Relaxed structures: AlP

One point defect at a time was put into AlP: Al vacancy; P-on-Al antisite; O interstitial. The perfect cell has 48 atoms. Its lattice was held, and the atoms relaxed.

A neutral Al vacancy in AlP (P63mc), 48-atom cell, spin-polarized, relaxed in PBEsol:
{"group": "R3", "cell": {"a": 13.376, "c": 19.018}, "sites": [["Al", "3a", 0, 0, 0.1669], ["Al", "3a", 0, 0, 0.5003], ["Al", "9b", 0.0001, 0.1652, 0.9972], ["Al", "9b", 0.0002, 0.1656, 0.6685], ["Al", "9b", 0.0003, 0.6669, 0.3334], ["Al", "9b", 0.0004, 0.4994, 0.8334], ["Al", "9b", 0.0046, 0.5024, 0.4995], ["Al", "9b", 0.1664, 0.4992, 0.0002], ["Al", "9b", 0.169, 0.8308, 0.5007], ["P", "3a", 0, 0, 0.0424], ["P", "3a", 0, 0, 0.3752], ["P", "3a", 0, 0, 0.7123], ["P", "9b", 0.0003, 0.5001, 0.0423], ["P", "9b", 0.0004, 0.6661, 0.875], ["P", "9b", 0.0004, 0.1575, 0.8727], ["P", "9b", 0.0012, 0.5003, 0.7081], ["P", "9b", 0.0015, 0.1683, 0.5425], ["P", "9b", 0.1665, 0.4978, 0.8753], ["P", "9b", 0.1671, 0.3347, 0.7077]]}

A neutral P-on-Al antisite in AlP (P63mc), 48-atom cell, relaxed in PBEsol:
{"group": "R3", "cell": {"a": 13.376, "c": 19.018}, "sites": [["Al", "3a", 0, 0, 0.1662], ["Al", "3a", 0, 0, 0.5006], ["Al", "9b", 0, 0.4994, 0.8334], ["Al", "9b", 0.0002, 0.6671, 0.3333], ["Al", "9b", 0.0003, 0.1669, 0.9996], ["Al", "9b", 0.0011, 0.501, 0.1665], ["Al", "9b", 0.1659, 0.4992, 0.3341], ["Al", "9b", 0.1665, 0.8321, 0.8327], ["Al", "9b", 0.1667, 0.0005, 0.3331], ["P", "3a", 0, 0, 0.041], ["P", "3a", 0, 0, 0.3753], ["P", "3a", 0, 0, 0.7089], ["P", "3a", 0, 0, 0.8343], ["P", "9b", 0, 0.6662, 0.875], ["P", "9b", 0.0001, 0.5001, 0.7083], ["P", "9b", 0.0002, 0.1694, 0.8747], ["P", "9b", 0.0007, 0.5001, 0.0418], ["P", "9b", 0.1665, 0.0001, 0.5424], ["P", "9b", 0.1665, 0.0002, 0.2082], ["P", "9b", 0.1667, 0.8328, 0.708]]}

A neutral O interstitial in AlP (P63mc), 48-atom cell, relaxed in PBEsol:
49
Lattice="-3.8612 -6.3393 6.6878 -3.8612 -6.3393 -6.6878 7.7223 -6.3393 0" pbc="T T T"
Al 1.91 -9.546 -5.564
P -1.962 -7.199 -5.55
Al 3.851 -12.59 -4.526
P 3.874 -10.242 -4.468
Al -0.033 -6.364 -4.462
P -0.015 -10.332 -4.442
P 0.03 -13.573 -2.247
Al -3.808 -9.95 -2.197
Al -0.057 -9.51 -2.224
Al 3.867 -9.48 -2.225
P -0.062 -7.13 -2.226
P 3.839 -7.118 -2.24
P -3.856 -6.729 -2.221
O -3.501 -8.276 -2.011
Al -1.899 -12.868 -1.106
Al 1.85 -12.592 -1.102
P -1.838 -10.539 -1.076
P -5.824 -10.429 -1.091
P 1.907 -10.238 -1.133
Al 1.894 -6.365 -1.127
Al 5.78 -6.367 -1.123
Al -1.889 -6.148 -1.082
P 1.923 -3.99 -1.112
P -1.893 -3.815 -1.085
P -1.961 -7.195 1.046
P -1.959 -13.531 1.147
P 1.926 -13.478 1.087
Al -1.948 -9.578 1.07
Al -5.778 -9.511 1.081
Al 1.916 -9.524 1.114
P 1.929 -7.16 1.105
P 5.78 -7.113 1.124
Al 1.907 -3.234 1.132
Al 5.8 -9.478 1.161
Al -0.011 -12.705 2.21
P -3.874 -10.327 2.221
P -0.014 -10.33 2.218
P 3.857 -10.331 2.199
Al -3.853 -6.362 2.19
Al -0.037 -6.443 2.19
Al 3.839 -6.362 2.244
P -0.024 -4.083 2.192
Al 3.88 -9.6 4.443
Al -3.831 -9.493 4.435
P -0.014 -7.195 4.446
P -3.874 -7.138 4.421
Al -0.004 -9.566 4.453
P 1.933 -10.332 5.576
Al -1.952 -6.443 5.592
